Relaxed structures: MoSSe

One point defect at a time was put into MoSSe: Se vacancy (site 2 of 4); Se vacancy (site 4 of 4). The perfect cell has 36 atoms. Its lattice was held, and the atoms relaxed.

A neutral Se vacancy (site 2 of 4) in MoSSe (P3m1), 36-atom cell, relaxed in PBE+D3(BJ) (VASP):
{"group": "P31m", "cell": {"a": 5.562, "c": 24.782}, "sites": [["Mo", "1a", 0, 0, 0.124], ["Mo", "1a", 0, 0, 0.6229], ["Mo", "2b", "1/3", "2/3", 0.124], ["Mo", "2b", "1/3", "2/3", 0.6229], ["Mo", "3c", 0, 0.6667, 0.874], ["Mo", "3c", 0, 0.6708, 0.374], ["S", "1a", 0, 0, 0.3131], ["S", "1a", 0, 0, 0.8117], ["S", "1a", 0, 0, 0.9364], ["S", "2b", "1/3", "2/3", 0.3124], ["S", "2b", "1/3", "2/3", 0.8117], ["S", "2b", "1/3", "2/3", 0.9364], ["S", "3c", 0, 0.667, 0.5612], ["Se", "2b", "1/3", "2/3", 0.4432], ["Se", "3c", 0, 0.6666, 0.0555], ["Se", "3c", 0, 0.6667, 0.692], ["Se", "3c", 0, 0.6669, 0.1927]]}

A neutral Se vacancy (site 4 of 4) in MoSSe (P3m1), 36-atom cell, relaxed in PBE+D3(BJ) (VASP):
{"group": "P31m", "cell": {"a": 5.562, "c": 24.782}, "sites": [["Mo", "1a", 0, 0, 0.3731], ["Mo", "1a", 0, 0, 0.8739], ["Mo", "2b", "1/3", "2/3", 0.3732], ["Mo", "2b", "1/3", "2/3", 0.8738], ["Mo", "3c", 0, 0.3295, 0.6238], ["Mo", "3c", 0, "1/3", 0.1241], ["S", "1a", 0, 0, 0.563], ["S", "2b", "1/3", "2/3", 0.5622], ["S", "3c", 0, 0.3329, 0.8115], ["S", "3c", 0, 0.3334, 0.9363], ["S", "3c", 0, 0.3334, 0.3115], ["Se", "1a", 0, 0, 0.0555], ["Se", "1a", 0, 0, 0.1927], ["Se", "2b", "1/3", "2/3", 0.0555], ["Se", "2b", "1/3", "2/3", 0.1927], ["Se", "2b", "1/3", "2/3", 0.6931], ["Se", "3c", 0, 0.3331, 0.4423]]}
